Monoclinic Na3CrP2O8 from first principles

The starting structure is that of Li3MnP2O8 (C2/c), with Mn replaced by Cr, and Li replaced by Na.

VASP relaxed the atoms and the lattice in PBE+U, with PBE PAW potentials (O, Na_pv, P, Cr_pv), a 520 eV cutoff, Gaussian smearing of 0.05 eV, U = 3.7 eV on Cr d and 5×5×2 k-points along the computed cell's own vectors. r2SCAN was run once at that geometry, with no U, from the same starting spins. Its potential for Cr has the 3p shell in the core. The spins are collinear and spin–orbit coupling is left out, so no moment has an orbital part. An atom's moment is the part within a sphere round it, so the atoms' moments needn't add up to the cell's. In a test, such moments on V to Ni lay typically 0.2 to 0.4 μB from measured ordered moments. In a test, a search of spin orders like the one below ended with antiparallel spins for three in four known antiferromagnets, and with parallel ones for seven in eight ferromagnets.

Computing times, on virtual CPUs of a shared server
Method | k-points | Work | Runs | Total CPU time
PBE+U (VASP) | 5×5×2 | 1 cell of 28 atoms, relaxed | 3 | 71 min
r2SCAN (VASP) | 5×5×2 | 1 cell of 28 atoms, fixed geometry | 1 | 58 min
A total includes any relaxation, mostly from another method's geometry, and further runs for band edges, spin states, other properties or references, whose cells and meshes can differ.

The PBE+U formation energy is against the pure elements, each relaxed by the same method but with no U on Cr. It includes the fitted corrections of Wang et al. (2021) that the Materials Project uses: −0.687 eV for each O and −1.999 eV for each Cr. In a test on known compounds, such values lay typically 0.05 eV per atom from measured enthalpies, and over 0.18 in one case of ten. It doesn't show whether the crystal is stable against other compounds.

Property | Method and value
Net spin moment of the 28-atom cell | PBE+U gives 6.00 μB, r2SCAN gives 6.00 μB
Formation energy | PBE+U gives −2.612 eV/atom
Volume | PBE+U gives 11.64 Å³ per atom

In PBE+U the state given has parallel spins, and a gap at the computed k-points. Its spins started with sizes of 4 μB on Cr. The crystal was first relaxed from a start with parallel spins, and one other pattern of signs was then tried at that geometry. The first state is the one given. The other had antiparallel spins that cancel, and lay within 1 meV per atom of Cr of it, above or below. So small a difference leaves the true order open. The relaxation kept the symmetry of the atoms and their starting spins. Any distortions of under 0.02 Å were then averaged out.

The crystal is monoclinic (C2/c). Its 28-atom cell in fractional coordinates:
a, b, c = 5.238, 5.238, 14.05 Å; α, β, γ = 91.17°, 91.17°, 57.74°
O 0.8624 0.2918 0.3871
O 0.2918 0.8624 0.8871
O 0.7082 0.1376 0.1129
O 0.1376 0.7082 0.6129
O 0.4428 0.7805 0.4663
O 0.7805 0.4428 0.9663
O 0.2195 0.5572 0.0337
O 0.5572 0.2195 0.5337
O 0.5526 0.7739 0.2919
O 0.7739 0.5526 0.7919
O 0.2261 0.4474 0.2081
O 0.4474 0.2261 0.7081
O 0.2715 0.0663 0.086
O 0.0663 0.2715 0.586
O 0.9337 0.7286 0.414
O 0.7286 0.9337 0.914
Na 0.0515 0.9485 0.25
Na 0.9485 0.0515 0.75
Na 0.7119 0.6237 0.1356
Na 0.6237 0.7119 0.6356
Na 0.3763 0.2881 0.3644
Na 0.2881 0.3763 0.8644
P 0.691 0.6476 0.3896
P 0.6476 0.691 0.8896
P 0.3524 0.309 0.1104
P 0.309 0.3524 0.6104
Cr 0 0 0
Cr 0 0 0.5

Spin moments in μB, in the same order of atoms:
PBE+U: −0.01 −0.01 −0.01 −0.01 0.00 0.00 0.00 0.00 0.00 0.00 0.00 0.00 0.00 0.00 0.00 0.00 0.00 0.00 0.00 0.00 0.00 0.00 0.00 0.00 0.00 0.00 2.92 2.92
r2SCAN: −0.01 −0.01 −0.01 −0.01 0.01 0.01 0.01 0.01 0.00 0.00 0.00 0.00 0.00 0.00 0.00 0.00 0.00 0.00 0.00 0.00 0.00 0.00 0.00 0.00 0.00 0.00 2.87 2.87

The measured saturation moment per atom is 0.2071 μB at 2 K (Magar et al., 2026; it includes the orbital moment), while PBE+U gives 0.21 μB.